Relaxed structures: Ba3GeO5

In Ba3GeO5, every Ge atom was replaced by Ti, Sn or Pb. Each began in the structure of Ba3GeO5, and the atoms and the lattice relaxed within its symmetry.

Ba3GeO5 (P-43m), relaxed in OFR2 (VASP):
{"group": "P-43m", "cell": {"a": 5.527}, "sites": [["Ba", "3c", 0, 0.5, 0.5], ["Ge", "1a", 0, 0, 0], ["O", "1b", 0.5, 0.5, 0.5], ["O", "4e", 0.1852, 0.1852, 0.1852]]}

Ba3GeO5 (P-43m), relaxed in MS2 (GPAW):
{"group": "P-43m", "cell": {"a": 5.584}, "sites": [["Ba", "3c", 0, 0.5, 0.5], ["Ge", "1a", 0, 0, 0], ["O", "1b", 0.5, 0.5, 0.5], ["O", "4e", 0.1843, 0.1843, 0.1843]]}

Ba3TiO5 (P-43m), relaxed in PBEsol (VASP):
{"group": "P-43m", "cell": {"a": 5.559}, "sites": [["Ba", "3c", 0, 0.5, 0.5], ["O", "1b", 0.5, 0.5, 0.5], ["O", "4e", 0.1886, 0.1886, 0.1886], ["Ti", "1a", 0, 0, 0]]}

Ba3TiO5 (P-43m), relaxed in r2SCAN (VASP):
{"group": "P-43m", "cell": {"a": 5.612}, "sites": [["Ba", "3c", 0, 0.5, 0.5], ["O", "1b", 0.5, 0.5, 0.5], ["O", "4e", 0.1872, 0.1872, 0.1872], ["Ti", "1a", 0, 0, 0]]}

Ba3TiO5 (P-43m), relaxed in OFR2 (VASP):
{"group": "P-43m", "cell": {"a": 5.562}, "sites": [["Ba", "3c", 0, 0.5, 0.5], ["O", "1b", 0.5, 0.5, 0.5], ["O", "4e", 0.1886, 0.1886, 0.1886], ["Ti", "1a", 0, 0, 0]]}

Ba3TiO5 (P-43m), relaxed in MS2 (GPAW):
{"group": "P-43m", "cell": {"a": 5.619}, "sites": [["Ba", "3c", 0, 0.5, 0.5], ["O", "1b", 0.5, 0.5, 0.5], ["O", "4e", 0.1875, 0.1875, 0.1875], ["Ti", "1a", 0, 0, 0]]}

Ba3SnO5 (P-43m), relaxed in PBEsol (VASP):
{"group": "P-43m", "cell": {"a": 5.658}, "sites": [["Ba", "3c", 0, 0.5, 0.5], ["O", "1b", 0.5, 0.5, 0.5], ["O", "4e", 0.2002, 0.2002, 0.2002], ["Sn", "1a", 0, 0, 0]]}

Ba3SnO5 (P-43m), relaxed in r2SCAN (VASP):
{"group": "P-43m", "cell": {"a": 5.706}, "sites": [["Ba", "3c", 0, 0.5, 0.5], ["O", "1b", 0.5, 0.5, 0.5], ["O", "4e", 0.198, 0.198, 0.198], ["Sn", "1a", 0, 0, 0]]}

Ba3SnO5 (P-43m), relaxed in OFR2 (VASP):
{"group": "P-43m", "cell": {"a": 5.66}, "sites": [["Ba", "3c", 0, 0.5, 0.5], ["O", "1b", 0.5, 0.5, 0.5], ["O", "4e", 0.2001, 0.2001, 0.2001], ["Sn", "1a", 0, 0, 0]]}

Ba3SnO5 (P-43m), relaxed in MS2 (GPAW):
{"group": "P-43m", "cell": {"a": 5.707}, "sites": [["Ba", "3c", 0, 0.5, 0.5], ["O", "1b", 0.5, 0.5, 0.5], ["O", "4e", 0.198, 0.198, 0.198], ["Sn", "1a", 0, 0, 0]]}

Ba3PbO5 (P-43m), relaxed in PBEsol (VASP):
{"group": "P-43m", "cell": {"a": 5.719}, "sites": [["Ba", "3c", 0, 0.5, 0.5], ["O", "1b", 0.5, 0.5, 0.5], ["O", "4e", 0.2095, 0.2095, 0.2095], ["Pb", "1a", 0, 0, 0]]}

Ba3PbO5 (P-43m), relaxed in r2SCAN (VASP):
{"group": "P-43m", "cell": {"a": 5.77}, "sites": [["Ba", "3c", 0, 0.5, 0.5], ["O", "1b", 0.5, 0.5, 0.5], ["O", "4e", 0.2071, 0.2071, 0.2071], ["Pb", "1a", 0, 0, 0]]}

Ba3PbO5 (P-43m), relaxed in OFR2 (VASP):
{"group": "P-43m", "cell": {"a": 5.722}, "sites": [["Ba", "3c", 0, 0.5, 0.5], ["O", "1b", 0.5, 0.5, 0.5], ["O", "4e", 0.2096, 0.2096, 0.2096], ["Pb", "1a", 0, 0, 0]]}

Ba3PbO5 (P-43m), relaxed in MS2 (GPAW):
{"group": "P-43m", "cell": {"a": 5.767}, "sites": [["Ba", "3c", 0, 0.5, 0.5], ["O", "1b", 0.5, 0.5, 0.5], ["O", "4e", 0.2069, 0.2069, 0.2069], ["Pb", "1a", 0, 0, 0]]}

Ba3SnO5 (P-43m), held on the lattice of Ba3GeO5, relaxed in HSE06 (VASP):
{"group": "P-43m", "cell": {"a": 5.56}, "sites": [["Ba", "3c", 0, 0.5, 0.5], ["O", "1b", 0.5, 0.5, 0.5], ["O", "4e", 0.2, 0.2, 0.2], ["Sn", "1a", 0, 0, 0]]}

Ba3SnO5 (P-43m), held on the lattice of Ba3GeO5, relaxed in PBEsol (VASP):
{"group": "P-43m", "cell": {"a": 5.525}, "sites": [["Ba", "3c", 0, 0.5, 0.5], ["O", "1b", 0.5, 0.5, 0.5], ["O", "4e", 0.2027, 0.2027, 0.2027], ["Sn", "1a", 0, 0, 0]]}

Ba3SnO5 (P-43m), held on the lattice of Ba3GeO5, relaxed in r2SCAN (VASP):
{"group": "P-43m", "cell": {"a": 5.57}, "sites": [["Ba", "3c", 0, 0.5, 0.5], ["O", "1b", 0.5, 0.5, 0.5], ["O", "4e", 0.2006, 0.2006, 0.2006], ["Sn", "1a", 0, 0, 0]]}

Ba3SnO5 (P-43m), held on the lattice of Ba3GeO5, relaxed in OFR2 (VASP):
{"group": "P-43m", "cell": {"a": 5.527}, "sites": [["Ba", "3c", 0, 0.5, 0.5], ["O", "1b", 0.5, 0.5, 0.5], ["O", "4e", 0.2026, 0.2026, 0.2026], ["Sn", "1a", 0, 0, 0]]}

Ba3SnO5 (P-43m), held on the lattice of Ba3GeO5, relaxed in MS2 (GPAW):
{"group": "P-43m", "cell": {"a": 5.584}, "sites": [["Ba", "3c", 0, 0.5, 0.5], ["O", "1b", 0.5, 0.5, 0.5], ["O", "4e", 0.2003, 0.2003, 0.2003], ["Sn", "1a", 0, 0, 0]]}
